Computed properties of Ta2W2Nb (C2/m)

This crystal was built from Ta2W2Mo (C2/m; itself made from W by substitution) by replacing Mo by Nb.

How was it computed?
Structure relaxed by r2SCAN in a DFT program. Relaxed separately: the hybrid HSE06, PBEsol and the machine-learned potential PET-MAD-S 1.6.

Computing times, on virtual CPUs of a shared AMD EPYC server
Method | k-points | One run
r2SCAN | 8×8×13 | 1.7 min on 1 CPU
PBEsol | 8×8×13 | 55 s on 1 CPU
r2SCAN+SOC | 8×8×13 | 83 s on 2 CPUs
HSE03+SOC | 7×7×11 | 1.9 min on 16 CPUs
HSE06 | 7×7×11 | 48 s on 6 CPUs
PET-MAD-S 1.6 | n/a | under 1 s on 1 CPU
One run is the wall time to compute the 5-atom cell from scratch, at fixed geometry with those k-points, plus any analysis of its bands, orbitals and charges, which differs between methods.

HSE06 tends to make a metal's bands too wide and its moments too large, so a GGA is often nearer to measurement. The density of states is a broadened average over interpolated bands, and can be 20% or more from the value at the Fermi level itself.

What does the calculation predict?
Property | r2SCAN | HSE06 | PBEsol | PET-MAD-S 1.6
Formation energy (eV/atom) | −0.037 | −0.035 | −0.046 | −0.048
Volume per atom (Å³) | 17.02 | 16.97 | 16.70 | 17.14
Bulk modulus (GPa) | n/a | n/a | 243 | 164
Density of states at E_F (states/eV per atom) | 0.87 | 0.74 | 0.85 | n/a
Shear modulus (GPa) | n/a | n/a | 66 | 62
Debye temperature from elasticity (K) | n/a | n/a | 264 | 256
Highest phonon at Γ (cm⁻¹) | 216 | 215 | 219 | 171

It has no band gap in r2SCAN, and the states at the Fermi level are mainly Ta d, W d and Nb d. It has none in HSE03+SOC or HSE06 either.

What is known of its stability?
At 0 K, r2SCAN finds no imaginary vibration at the zone centre.

Where are the atoms?
Monoclinic, C2/m (No. 12), with a = 13.337 Å, b = 4.556 Å, c = 2.829 Å, β = 98.0°
Nb 2c (0, 0, 1/2)
Ta 4i (0.3972, 0, 0.101)
W 4i (0.2023, 0, 0.311)